Relaxed structures: NiAl2O4

In NiAl2O4, one Al atom in 8 was replaced by Mn, Sb or Au. All runs used one cell of 28 atoms, in which the atoms and the lattice relaxed.

Mn substituting for Al in NiAl2O4 (I41/amd), 1 in 8, spin-polarized, relaxed in PBEsol:
{"group": "P2/m", "cell": {"a": 5.708, "b": 5.712, "c": 8.081, "beta": 90.06}, "sites": [["Al", "1d", 0.5, 0, 0], ["Al", "1f", 0, 0.5, 0.5], ["Al", "1h", 0.5, 0.5, 0.5], ["Al", "4o", 0.2505, 0.2508, 0.251], ["Mn", "1a", 0, 0, 0], ["Ni", "2m", 0.2518, 0, 0.6241], ["Ni", "2n", 0.2504, 0.5, 0.8738], ["O", "2m", 0.0267, 0, 0.2366], ["O", "2m", 0.4707, 0, 0.2345], ["O", "2n", 0.0283, 0.5, 0.2635], ["O", "2n", 0.4721, 0.5, 0.2636], ["O", "4o", 0.2501, 0.2777, 0.4858], ["O", "4o", 0.2507, 0.2235, 0.0135]]}

Sb substituting for Al in NiAl2O4 (I41/amd), 1 in 8, spin-polarized, relaxed in PBEsol:
{"group": "P2/m", "cell": {"a": 5.883, "b": 5.732, "c": 8.138, "beta": 92.0}, "sites": [["Al", "1b", 0, 0.5, 0], ["Al", "1e", 0.5, 0.5, 0], ["Al", "1g", 0.5, 0, 0.5], ["Al", "4o", 0.2585, 0.2545, 0.2423], ["Ni", "2m", 0.2838, 0, 0.8821], ["Ni", "2n", 0.2372, 0.5, 0.6492], ["O", "2m", 0.0291, 0, 0.2548], ["O", "2m", 0.4625, 0, 0.27], ["O", "2n", 0.0433, 0.5, 0.2345], ["O", "2n", 0.4715, 0.5, 0.2368], ["O", "4o", 0.2501, 0.2816, 0.0125], ["O", "4o", 0.2584, 0.23, 0.4879], ["Sb", "1c", 0, 0, 0.5]]}

Au substituting for Al in NiAl2O4 (I41/amd), 1 in 8, spin-polarized, relaxed in PBEsol:
28
Lattice="4.0729 0.1657 4.0739 4.0054 -0.0003 -4.0064 0.1606 8.3244 0.1612" pbc="T T T"
Ni 4.085 4.141 -3.918
O 4.924 7.004 -3.079
Au 5.038 1.081 -2.965
O 5.312 3.481 -2.69
Ni 6.151 6.345 -1.851
Ni 2.156 2.066 -1.842
O 3 7.129 -0.997
Al 7.074 1.163 -0.928
O 5.174 1.349 -0.925
O 7.057 3.089 -0.946
Al 3.115 5.243 -0.881
Al 5.148 3.306 -0.844
O 3.23 3.356 -0.766
O 5.043 5.212 -0.724
O 7.252 7.562 -0.749
Ni 3.914 0.095 -0.082
O 7.071 0.978 0.972
O 3.272 5.212 1.046
O 5.056 3.379 1.059
O 3.071 1.35 1.178
Al 3.152 3.306 1.152
Al 5.152 5.326 1.156
Al 7.151 7.346 1.159
O 7.031 5.439 1.265
O 5.247 7.272 1.252
O 5.26 5.439 3.035
O 4.969 0.978 3.075
Al 5.155 7.346 3.155
